Relaxed structures: RuAl

In RuAl, one Ru atom in 16 was replaced by Co, Pd or Cd. All runs used one cell of 32 atoms, in which the atoms and the lattice relaxed.

RuAl (Pm-3m), relaxed in r2SCAN+rVV10:
{"group": "Pm-3m", "cell": {"a": 2.976}, "sites": [["Al", "1b", 0.5, 0.5, 0.5], ["Ru", "1a", 0, 0, 0]]}

RuAl (Pm-3m), relaxed in HSEsol:
{"group": "Pm-3m", "cell": {"a": 2.955}, "sites": [["Al", "1b", 0.5, 0.5, 0.5], ["Ru", "1a", 0, 0, 0]]}

Co substituting for Ru in RuAl (Pm-3m), 1 in 16, relaxed in r2SCAN:
{"group": "Fm-3m", "cell": {"a": 11.898}, "sites": [["Al", "32f", 0.1239, 0.1239, 0.1239], ["Al", "32f", 0.1248, 0.1248, 0.3752], ["Co", "4a", 0, 0, 0], ["Ru", "4b", 0, 0, 0.5], ["Ru", "8c", 0.25, 0.25, 0.25], ["Ru", "24d", 0, 0.25, 0.25], ["Ru", "24e", 0, 0, 0.2481]]}

Co substituting for Ru in RuAl (Pm-3m), 1 in 16, relaxed in PBEsol:
{"group": "Fm-3m", "cell": {"a": 11.875}, "sites": [["Al", "32f", 0.1239, 0.1239, 0.1239], ["Al", "32f", 0.1249, 0.1249, 0.3751], ["Co", "4a", 0, 0, 0], ["Ru", "4b", 0, 0, 0.5], ["Ru", "8c", 0.25, 0.25, 0.25], ["Ru", "24d", 0, 0.25, 0.25], ["Ru", "24e", 0, 0, 0.2485]]}

Co substituting for Ru in RuAl (Pm-3m), 1 in 16, relaxed in r2SCAN+rVV10:
{"group": "Fm-3m", "cell": {"a": 11.873}, "sites": [["Al", "32f", 0.1239, 0.1239, 0.1239], ["Al", "32f", 0.1248, 0.1248, 0.3752], ["Co", "4a", 0, 0, 0], ["Ru", "4b", 0, 0, 0.5], ["Ru", "8c", 0.25, 0.25, 0.25], ["Ru", "24d", 0, 0.25, 0.25], ["Ru", "24e", 0, 0, 0.2482]]}

Co substituting for Ru in RuAl (Pm-3m), 1 in 16, relaxed in HSE06:
{"group": "Fm-3m", "cell": {"a": 11.858}, "sites": [["Al", "32f", 0.124, 0.124, 0.124], ["Al", "32f", 0.1245, 0.1245, 0.3755], ["Co", "4a", 0, 0, 0], ["Ru", "4b", 0, 0, 0.5], ["Ru", "8c", 0.25, 0.25, 0.25], ["Ru", "24d", 0, 0.25, 0.25], ["Ru", "24e", 0, 0, 0.247]]}

Co substituting for Ru in RuAl (Pm-3m), 1 in 16, relaxed in HSEsol:
{"group": "Fm-3m", "cell": {"a": 11.79}, "sites": [["Al", "32f", 0.1239, 0.1239, 0.1239], ["Al", "32f", 0.1245, 0.1245, 0.3755], ["Co", "4a", 0, 0, 0], ["Ru", "4b", 0, 0, 0.5], ["Ru", "8c", 0.25, 0.25, 0.25], ["Ru", "24d", 0, 0.25, 0.25], ["Ru", "24e", 0, 0, 0.2471]]}

Pd substituting for Ru in RuAl (Pm-3m), 1 in 16, relaxed in r2SCAN:
{"group": "Fm-3m", "cell": {"a": 11.939}, "sites": [["Al", "32f", 0.1244, 0.1244, 0.3756], ["Al", "32f", 0.1272, 0.1272, 0.1272], ["Pd", "4a", 0, 0, 0], ["Ru", "4b", 0, 0, 0.5], ["Ru", "8c", 0.25, 0.25, 0.25], ["Ru", "24d", 0, 0.25, 0.25], ["Ru", "24e", 0, 0, 0.248]]}

Pd substituting for Ru in RuAl (Pm-3m), 1 in 16, relaxed in PBEsol:
{"group": "Fm-3m", "cell": {"a": 11.914}, "sites": [["Al", "32f", 0.1245, 0.1245, 0.3755], ["Al", "32f", 0.127, 0.127, 0.127], ["Pd", "4a", 0, 0, 0], ["Ru", "4b", 0, 0, 0.5], ["Ru", "8c", 0.25, 0.25, 0.25], ["Ru", "24d", 0, 0.25, 0.25], ["Ru", "24e", 0, 0, 0.2484]]}

Pd substituting for Ru in RuAl (Pm-3m), 1 in 16, relaxed in r2SCAN+rVV10:
{"group": "Fm-3m", "cell": {"a": 11.913}, "sites": [["Al", "32f", 0.1244, 0.1244, 0.3756], ["Al", "32f", 0.1271, 0.1271, 0.1271], ["Pd", "4a", 0, 0, 0], ["Ru", "4b", 0, 0, 0.5], ["Ru", "8c", 0.25, 0.25, 0.25], ["Ru", "24d", 0, 0.25, 0.25], ["Ru", "24e", 0, 0, 0.248]]}

Pd substituting for Ru in RuAl (Pm-3m), 1 in 16, relaxed in HSE06:
{"group": "Fm-3m", "cell": {"a": 11.899}, "sites": [["Al", "32f", 0.1242, 0.1242, 0.3758], ["Al", "32f", 0.1277, 0.1277, 0.1277], ["Pd", "4a", 0, 0, 0], ["Ru", "4b", 0, 0, 0.5], ["Ru", "8c", 0.25, 0.25, 0.25], ["Ru", "24d", 0, 0.25, 0.25], ["Ru", "24e", 0, 0, 0.2471]]}

Pd substituting for Ru in RuAl (Pm-3m), 1 in 16, relaxed in HSEsol:
{"group": "Fm-3m", "cell": {"a": 11.829}, "sites": [["Al", "32f", 0.1241, 0.1241, 0.3759], ["Al", "32f", 0.1275, 0.1275, 0.1275], ["Pd", "4a", 0, 0, 0], ["Ru", "4b", 0, 0, 0.5], ["Ru", "8c", 0.25, 0.25, 0.25], ["Ru", "24d", 0, 0.25, 0.25], ["Ru", "24e", 0, 0, 0.2472]]}

Cd substituting for Ru in RuAl (Pm-3m), 1 in 16, relaxed in r2SCAN:
{"group": "Fm-3m", "cell": {"a": 11.987}, "sites": [["Al", "32f", 0.1239, 0.1239, 0.3761], ["Al", "32f", 0.1314, 0.1314, 0.1314], ["Cd", "4a", 0, 0, 0], ["Ru", "4b", 0, 0, 0.5], ["Ru", "8c", 0.25, 0.25, 0.25], ["Ru", "24d", 0, 0.25, 0.25], ["Ru", "24e", 0, 0, 0.2451]]}

Cd substituting for Ru in RuAl (Pm-3m), 1 in 16, relaxed in PBEsol:
{"group": "Fm-3m", "cell": {"a": 11.96}, "sites": [["Al", "32f", 0.1239, 0.1239, 0.3761], ["Al", "32f", 0.1309, 0.1309, 0.1309], ["Cd", "4a", 0, 0, 0], ["Ru", "4b", 0, 0, 0.5], ["Ru", "8c", 0.25, 0.25, 0.25], ["Ru", "24d", 0, 0.25, 0.25], ["Ru", "24e", 0, 0, 0.2455]]}

Cd substituting for Ru in RuAl (Pm-3m), 1 in 16, relaxed in r2SCAN+rVV10:
{"group": "Fm-3m", "cell": {"a": 11.961}, "sites": [["Al", "32f", 0.1239, 0.1239, 0.3761], ["Al", "32f", 0.1312, 0.1312, 0.1312], ["Cd", "4a", 0, 0, 0], ["Ru", "4b", 0, 0, 0.5], ["Ru", "8c", 0.25, 0.25, 0.25], ["Ru", "24d", 0, 0.25, 0.25], ["Ru", "24e", 0, 0, 0.2451]]}

Cd substituting for Ru in RuAl (Pm-3m), 1 in 16, relaxed in HSE06:
{"group": "Fm-3m", "cell": {"a": 11.952}, "sites": [["Al", "32f", 0.1242, 0.1242, 0.3758], ["Al", "32f", 0.1323, 0.1323, 0.1323], ["Cd", "4a", 0, 0, 0], ["Ru", "4b", 0, 0, 0.5], ["Ru", "8c", 0.25, 0.25, 0.25], ["Ru", "24d", 0, 0.25, 0.25], ["Ru", "24e", 0, 0, 0.2444]]}

Cd substituting for Ru in RuAl (Pm-3m), 1 in 16, relaxed in HSEsol:
{"group": "Fm-3m", "cell": {"a": 11.881}, "sites": [["Al", "32f", 0.1242, 0.1242, 0.3758], ["Al", "32f", 0.132, 0.132, 0.132], ["Cd", "4a", 0, 0, 0], ["Ru", "4b", 0, 0, 0.5], ["Ru", "8c", 0.25, 0.25, 0.25], ["Ru", "24d", 0, 0.25, 0.25], ["Ru", "24e", 0, 0, 0.2444]]}
